Trigonal Pb6CdSe7 from first principles

Pb6CdSe7 was derived from Pb6ZnTe7 (R-3m; itself made from PbTe by substitution) by replacing Te by Se, then replacing Zn by Cd.

We optimised the atoms and lattice with plane-wave PBEsol, keeping the symmetry. We then ran r2SCAN on the result. For comparison we relaxed it with the machine-learned potential MACE-MPA-0.

Computing times, on virtual CPUs of a shared Intel Xeon (Granite Rapids) server
Method | k-points | One run
PBEsol | 6×6×6 | 3.9 min on 1 CPU
r2SCAN | 6×6×6 | 3.3 min on 1 CPU
MACE-MPA-0 | n/a | under 1 s on 1 CPU
One run is the wall time to compute the 14-atom cell from scratch, at fixed geometry with those k-points, plus any analysis of its bands, orbitals and charges, which differs between methods.

Spin-orbit coupling is left out of the properties listed below, though the crystal holds Pb.

Property | Method and value
Band gap (eV) | PBEsol gives 0.23, r2SCAN gives 0.61
Formation energy (eV/atom) | PBEsol gives −0.528, MACE-MPA-0 gives −0.558
Volume per atom (Å³) | PBEsol gives 27.44, MACE-MPA-0 gives 29.14
Bulk modulus (GPa) | MACE-MPA-0 gives 45
Harmonic-mean hole mass (m_e) | r2SCAN gives 0.16

The PBEsol gap is so narrow that the bands may be crossed or inverted. The tight-binding model GFN1-xTB has no result, as it relaxes the crystal to another structure.

At 0 K, MACE-MPA-0 finds no imaginary vibration in a supercell of 56 atoms.

data_Pb6CdSe7
_symmetry_space_group_name_H-M 'R-3m'
_symmetry_Int_Tables_number 166
_cell_length_a 4.269
_cell_length_b 4.269
_cell_length_c 73.026
_cell_angle_alpha 90
_cell_angle_beta 90
_cell_angle_gamma 120
loop_
_atom_site_label
_atom_site_fract_x
_atom_site_fract_y
_atom_site_fract_z
Cd1 0 0 0.5
Se1 0 0 0
Se2 0 0 0.2846
Se3 0 0 0.4308
Se4 0 0 0.1466
Pb1 0 0 0.3577
Pb2 0 0 0.0732
Pb3 0 0 0.2115

Cd has 6 Se at 2.87 Å; Pb has 6 Se at 3.04 to 3.06 Å.